Computed properties of AgY2Sc (P4/mmm)

AgY2Sc was derived from MgY2Sc (P4/mmm) by replacing Mg by Ag.

How was it computed?
Our DFT code relaxed the cell in r2SCAN, with our DFT code's soft PAW datasets, plane waves to 500 eV, Gaussian smearing of 0.1 eV. A copy was also relaxed with the hybrid HSE06 (our DFT code).

Computing times, on virtual CPUs of a shared AMD EPYC server
Method | k-points | One run
r2SCAN (our DFT code) | 10×10×4 | 30 s on 1 CPU
r2SCAN (VASP) | 10×10×4 | not given
r2SCAN (our DFT code, second run) | 10×10×4 | 27 s on 1 CPU
MS-B86bl (VASP) | 10×10×4 | not given
HSE06 (our DFT code) | 8×8×3 | 37 s on 2 CPUs
One run is the wall time to compute the 4-atom cell from scratch, at fixed geometry with those k-points, plus any analysis of its bands, orbitals and charges, which differs between methods.

The plasma energy is the unscreened one, from the bands' slopes on the Fermi surface, which was sampled on a fine grid of its own, and not on the k-mesh. It is not the plasmon's energy, which is shifted by transitions between bands. Among metals that have been measured, Drude fits to optical data mostly come within 10% of such values for simple and noble metals. They are up to about 40% lower for transition metals and their compounds, and lower still for strongly correlated ones. The mean over directions is a root mean square. The product ρλ of resistivity and mean free path follows from the Fermi surface alone, which was sampled on a fine grid of its own, and not on the k-mesh. It assumes one mean free path λ for all electrons, and gives neither ρ nor λ by itself. The smaller it is, the less resistivity a thin film's or wire's surfaces add. As a guide to real films it is rough: among metals that have been measured, fits to resistivity against thickness match it for some, and are larger for most, at times tenfold. The mean over directions is a harmonic one, and can be far from the value in any one direction: here the values in the basal plane and along c differ by a factor of up to 1.7. HSE06 tends to make a metal's bands too wide and its moments too large, so a GGA is often nearer to measurement.

Where are the atoms?
The crystal is tetragonal (P4/mmm). Its primitive cell in fractional coordinates:
a, b, c = 3.537, 3.537, 8.508 Å; α, β, γ = 90°, 90°, 90°
Ag 0.5 0.5 0.5
Sc 0.5 0.5 0
Y 0 0 0.276
Y 0 0 0.724

What does the calculation predict?
Property | Method and value
Formation energy (eV/atom) | r2SCAN gives −0.106, HSE06 gives −0.103
Volume per atom (Å³) | r2SCAN gives 26.60, HSE06 gives 26.98
Drude plasma energy (mean over directions), in eV | r2SCAN gives 3.34
Resistivity times mean free path, ρλ (mean over directions), in 10⁻¹⁶ Ω m² | r2SCAN gives 13.2

It has no band gap in r2SCAN, and the states at the Fermi level are mainly Y d and Sc d. It has none in HSE06 either.

What is known of its stability?
At 0 K, PBEsol in our DFT code finds an imaginary vibration in a supercell of 128 atoms, which may only come from too few k-points, though HSE06 finds no imaginary vibration at the zone centre.